Relaxed structures: Sr3Ca5

One point defect at a time was put into Sr3Ca5: Ca vacancy (site 1 of 3); Sr vacancy (next to 12 Sr); Sr vacancy (next to 3 Ca and 9 Sr). The perfect cell has 32 atoms. Its lattice was held, and the atoms relaxed.

Sr3Ca5 (R-3m), relaxed in PBEsol:
{"group": "R-3m", "cell": {"a": 3.987, "c": 77.782}, "sites": [["Ca", "3b", 0, 0, 0.5], ["Ca", "6c", 0, 0, 0.1267], ["Ca", "6c", 0, 0, 0.2465], ["Sr", "3a", 0, 0, 0], ["Sr", "6c", 0, 0, 0.3779]]}

Sr3Ca5 (R-3m), relaxed in r2SCAN+D3(BJ):
{"group": "R-3m", "cell": {"a": 4.042, "c": 79.323}, "sites": [["Ca", "3b", 0, 0, 0.5], ["Ca", "6c", 0, 0, 0.1268], ["Ca", "6c", 0, 0, 0.2462], ["Sr", "3a", 0, 0, 0], ["Sr", "6c", 0, 0, 0.3782]]}

A neutral Ca vacancy (site 1 of 3) in Sr3Ca5 (R-3m), 32-atom cell, relaxed in r2SCAN:
{"group": "R-3m", "cell": {"a": 8.146, "c": 79.925}, "sites": [["Ca", "6c", 0, 0, 0.2541], ["Ca", "6c", 0, 0, 0.3736], ["Ca", "9e", 0, 0.5, 0], ["Ca", "18h", 0.001, 0.5005, 0.7459], ["Ca", "18h", 0.0016, 0.5008, 0.373], ["Sr", "3b", 0, 0, 0.5], ["Sr", "6c", 0, 0, 0.1218], ["Sr", "9d", 0, 0.5, 0.5], ["Sr", "18h", 0.0001, 0.5, 0.8783]]}

A neutral Ca vacancy (site 1 of 3) in Sr3Ca5 (R-3m), 32-atom cell, relaxed in PBEsol:
{"group": "R-3m", "cell": {"a": 7.974, "c": 77.782}, "sites": [["Ca", "6c", 0, 0, 0.2539], ["Ca", "6c", 0, 0, 0.3737], ["Ca", "9e", 0, 0.5, 0], ["Ca", "18h", 0.0007, 0.5003, 0.3729], ["Ca", "18h", 0.0013, 0.5007, 0.7462], ["Sr", "3b", 0, 0, 0.5], ["Sr", "6c", 0, 0, 0.1221], ["Sr", "9d", 0, 0.5, 0.5], ["Sr", "18h", 0.0001, 0.5001, 0.8781]]}

A neutral Ca vacancy (site 1 of 3) in Sr3Ca5 (R-3m), 32-atom cell, relaxed in r2SCAN+D3(BJ):
{"group": "R-3m", "cell": {"a": 8.084, "c": 79.323}, "sites": [["Ca", "6c", 0, 0, 0.2541], ["Ca", "6c", 0, 0, 0.3736], ["Ca", "9e", 0, 0.5, 0], ["Ca", "18h", 0.0009, 0.5004, 0.3729], ["Ca", "18h", 0.0012, 0.5006, 0.746], ["Sr", "3b", 0, 0, 0.5], ["Sr", "6c", 0, 0, 0.1219], ["Sr", "9d", 0, 0.5, 0.5], ["Sr", "18h", 0.0001, 0.5001, 0.8783]]}

A neutral Sr vacancy (next to 12 Sr) in Sr3Ca5 (R-3m), 32-atom cell, relaxed in r2SCAN:
{"group": "R-3m", "cell": {"a": 8.146, "c": 79.925}, "sites": [["Ca", "3b", 0, 0, 0.5], ["Ca", "6c", 0, 0, 0.1269], ["Ca", "6c", 0, 0, 0.2464], ["Ca", "9d", 0, 0.5, 0.5], ["Ca", "18h", 0.0003, 0.5002, 0.8732], ["Ca", "18h", 0.0015, 0.5008, 0.7538], ["Sr", "6c", 0, 0, 0.3791], ["Sr", "9e", 0, 0.5, 0], ["Sr", "18h", 0.0007, 0.5003, 0.378]]}

A neutral Sr vacancy (next to 12 Sr) in Sr3Ca5 (R-3m), 32-atom cell, relaxed in PBEsol:
{"group": "R-3m", "cell": {"a": 7.974, "c": 77.782}, "sites": [["Ca", "3b", 0, 0, 0.5], ["Ca", "6c", 0, 0, 0.1267], ["Ca", "6c", 0, 0, 0.2468], ["Ca", "9d", 0, 0.5, 0.5], ["Ca", "18h", 0.0001, 0.5001, 0.8734], ["Ca", "18h", 0.0015, 0.5007, 0.7534], ["Sr", "6c", 0, 0, 0.3787], ["Sr", "9e", 0, 0.5, 0], ["Sr", "18h", 0.0002, 0.5001, 0.3775]]}

A neutral Sr vacancy (next to 12 Sr) in Sr3Ca5 (R-3m), 32-atom cell, relaxed in r2SCAN+D3(BJ):
{"group": "R-3m", "cell": {"a": 8.084, "c": 79.323}, "sites": [["Ca", "3b", 0, 0, 0.5], ["Ca", "6c", 0, 0, 0.1269], ["Ca", "6c", 0, 0, 0.2464], ["Ca", "9d", 0, 0.5, 0.5], ["Ca", "18h", 0.0003, 0.5002, 0.8732], ["Ca", "18h", 0.0017, 0.5008, 0.7538], ["Sr", "6c", 0, 0, 0.3792], ["Sr", "9e", 0, 0.5, 0], ["Sr", "18h", 0.0003, 0.5002, 0.3779]]}

A neutral Sr vacancy (next to 3 Ca and 9 Sr) in Sr3Ca5 (R-3m), 32-atom cell, relaxed in r2SCAN:
{"group": "R3m", "cell": {"a": 8.146, "c": 79.925}, "sites": [["Ca", "3a", 0, 0, 0.2538], ["Ca", "3a", 0, 0, 0.3733], ["Ca", "3a", 0, 0, 0.6268], ["Ca", "3a", 0, 0, 0.7457], ["Ca", "3a", 0, 0, 0], ["Ca", "9b", 0.0004, 0.5002, 0], ["Ca", "9b", 0.1667, 0.3334, 0.9602], ["Ca", "9b", 0.1668, 0.3336, 0.5871], ["Ca", "9b", 0.1671, 0.3343, 0.0796], ["Ca", "9b", 0.1673, 0.3346, 0.7066], ["Sr", "3a", 0, 0, 0.5009], ["Sr", "3a", 0, 0, 0.8779], ["Sr", "9b", 0.0002, 0.5001, 0.1219], ["Sr", "9b", 0.0006, 0.5003, 0.4997], ["Sr", "9b", 0.0008, 0.5004, 0.8782]]}

A neutral Sr vacancy (next to 3 Ca and 9 Sr) in Sr3Ca5 (R-3m), 32-atom cell, relaxed in PBEsol:
{"group": "R3m", "cell": {"a": 7.974, "c": 77.782}, "sites": [["Ca", "3a", 0, 0, 0.254], ["Ca", "3a", 0, 0, 0.3733], ["Ca", "3a", 0, 0, 0.6264], ["Ca", "3a", 0, 0, 0.7465], ["Ca", "3a", 0, 0, 0], ["Ca", "9b", 0.0001, 0.5001, 0.3733], ["Ca", "9b", 0.0001, 0.5001, 0.7466], ["Ca", "9b", 0.0002, 0.5001, 0.2532], ["Ca", "9b", 0.0013, 0.5007, 0.6265], ["Ca", "9b", 0.1668, 0.3337, 0.3332], ["Sr", "3a", 0, 0, 0.1225], ["Sr", "3a", 0, 0, 0.4993], ["Sr", "9b", 0.1667, 0.3334, 0.8338], ["Sr", "9b", 0.1668, 0.3336, 0.2112], ["Sr", "9b", 0.1671, 0.3342, 0.4555]]}

A neutral Sr vacancy (next to 3 Ca and 9 Sr) in Sr3Ca5 (R-3m), 32-atom cell, relaxed in r2SCAN+D3(BJ):
{"group": "R3m", "cell": {"a": 8.084, "c": 79.323}, "sites": [["Ca", "3a", 0, 0, 0.2538], ["Ca", "3a", 0, 0, 0.3734], ["Ca", "3a", 0, 0, 0.6268], ["Ca", "3a", 0, 0, 0.7456], ["Ca", "3a", 0, 0, 0], ["Ca", "9b", 0.0004, 0.5002, 0], ["Ca", "9b", 0.1667, 0.3334, 0.9602], ["Ca", "9b", 0.1668, 0.3336, 0.0797], ["Ca", "9b", 0.1668, 0.3337, 0.5871], ["Ca", "9b", 0.1674, 0.3347, 0.7066], ["Sr", "3a", 0, 0, 0.5009], ["Sr", "3a", 0, 0, 0.8778], ["Sr", "9b", 0.0002, 0.5001, 0.1219], ["Sr", "9b", 0.0002, 0.5001, 0.4995], ["Sr", "9b", 0.001, 0.5005, 0.8781]]}
